Relaxed structures: LaYAl2O6

In LaYAl2O6, one La atom in 4 was replaced by Ba or Hf. All runs used one cell of 40 atoms, in which the atoms and the lattice relaxed.

Hf substituting for La in LaYAl2O6 (R32), 1 in 4, relaxed in PBE (VASP):
{"group": "R32", "cell": {"a": 10.667, "c": 12.939}, "sites": [["Al", "6c", 0, 0, 0.2523], ["Al", "18f", 0.0034, 0.5028, 0.2494], ["Hf", "3b", 0, 0, 0.5], ["La", "9e", 0, 0.5017, 0.5], ["O", "9d", 0, 0.2878, 0], ["O", "9d", 0, 0.7835, 0], ["O", "9e", 0, 0.2034, 0.5], ["O", "9e", 0, 0.7226, 0.5], ["O", "18f", 0.0454, 0.8838, 0.662], ["O", "18f", 0.0597, 0.1699, 0.1686], ["Y", "3a", 0, 0, 0], ["Y", "9d", 0, 0.5019, 0]]}
